Relaxed structures: Ba2AlSiP

One point defect at a time was put into Ba2AlSiP: P-on-Al antisite; P vacancy; Ba vacancy (14-fold site). The perfect cell has 30 atoms. Its lattice was held, and the atoms relaxed.

Ba2AlSiP (P-1), relaxed in PBEsol:
{"group": "P-1", "cell": {"a": 4.322, "b": 7.892, "c": 9.55, "alpha": 73.67, "beta": 90.0, "gamma": 90.0}, "sites": [["Al", "2i", 0.2498, 0.5275, 0.2624], ["Ba", "2i", 0.2503, 0.1959, 0.5877], ["Ba", "2i", 0.2504, 0.2297, 0.0481], ["P", "2i", 0.2497, 0.8289, 0.1743], ["Si", "2i", 0.2502, 0.6417, 0.7011]]}

A neutral P-on-Al antisite in Ba2AlSiP (P-1), 30-atom cell, relaxed in PBEsol:
30
Lattice="7.892 -4.3219 0.0651 -2.7608 4.3219 9.1424 -7.892 -8.6439 -0.0651" pbc="T T T"
Ba -1.989 -7.6 0.397
Ba -1.92 -3.237 0.411
Ba 5.908 -3.21 0.457
P -7.076 -7.565 1.531
P 0.829 -7.56 1.606
P 0.858 -3.247 1.624
Al -4.915 -7.578 2.274
Al 3.002 -7.542 2.33
Al 3.004 -3.25 2.408
Si -3.695 -5.401 2.62
Si -3.68 -9.725 2.664
Si 4.245 -5.403 2.727
Ba -7.262 -5.399 3.79
Ba 0.416 -5.406 3.795
Ba 0.429 -1.083 3.78
Ba -3.379 -7.53 5.304
Ba -3.363 -3.279 5.318
Ba 4.678 -3.227 5.401
Si -6.89 -3.32 6.448
Si 0.892 -3.238 6.464
Si 1.022 1.154 6.485
Al -5.728 -1.078 6.775
Al 2.189 -1.084 6.839
P -5.751 -5.403 6.898
P -3.663 -5.407 7.516
P -3.577 -1.098 7.526
P 4.34 -1.055 7.595
Ba -8.628 -5.405 8.674
Ba -0.893 -5.397 8.726
Ba -0.815 -1.086 8.751

A neutral P vacancy in Ba2AlSiP (P-1), 30-atom cell, relaxed in PBEsol:
29
Lattice="7.892 -4.3219 0.0651 -2.7608 4.3219 9.1424 -7.892 -8.6439 -0.0651" pbc="T T T"
Ba -1.986 -7.53 0.447
Ba -1.925 -3.241 0.395
Ba 5.892 -3.262 0.501
P -7.09 -7.543 1.514
P 0.836 -7.591 1.571
P 0.851 -3.237 1.63
Al -4.93 -7.564 2.277
Al 2.999 -7.57 2.329
Al 2.996 -3.236 2.41
Si -3.692 -5.413 2.63
Si -3.684 -9.705 2.668
Si 4.213 -5.409 2.747
Ba -7.404 -5.394 3.776
Ba 0.489 -5.421 3.797
Ba 0.431 -1.069 3.805
Ba -3.317 -7.566 5.288
Ba -3.278 -3.244 5.285
Ba 4.674 -3.241 5.422
Si -6.924 -3.276 6.468
Si 0.915 -3.253 6.508
Si 0.994 1.13 6.488
Al -5.76 -1.089 6.786
Al 2.13 -1.074 6.826
Al -5.579 -5.393 6.855
P -3.585 -1.14 7.516
P 4.295 -1.028 7.588
Ba -8.687 -5.414 8.651
Ba -0.85 -5.413 8.699
Ba -0.808 -1.071 8.725

A neutral Ba vacancy (14-fold site) in Ba2AlSiP (P-1), 30-atom cell, relaxed in PBEsol:
29
Lattice="7.892 -4.3219 0.0651 -2.7608 4.3219 9.1424 -7.892 -8.6439 -0.0651" pbc="T T T"
Ba -1.948 -7.623 0.369
Ba -1.989 -3.234 0.384
Ba 5.94 -3.187 0.472
P -7.001 -7.468 1.548
P 0.887 -7.685 1.59
P 0.768 -3.254 1.656
Al 2.968 -7.714 2.503
Al -4.956 -7.286 2.49
Al 2.887 -3.274 2.511
Si -3.977 -9.653 2.698
Si -3.415 -5.376 2.7
Si 4.143 -5.427 2.81
Ba 0.401 -5.531 3.768
Ba 0.418 -0.971 3.796
Ba -2.914 -7.65 5.306
Ba -3.046 -3.227 5.348
Ba 4.81 -3.201 5.421
Si 0.94 -3.241 6.384
Al -5.819 -5.433 6.523
Si -7.018 -3.22 6.465
Si 0.813 1.035 6.621
Al -5.716 -1.091 6.68
Al 2.159 -1.067 6.772
P -3.664 -5.458 7.379
P -3.58 -1.068 7.519
P 4.294 -1.051 7.611
Ba -0.829 -5.405 8.622
Ba -8.687 -5.396 8.692
Ba -0.793 -1.1 8.775
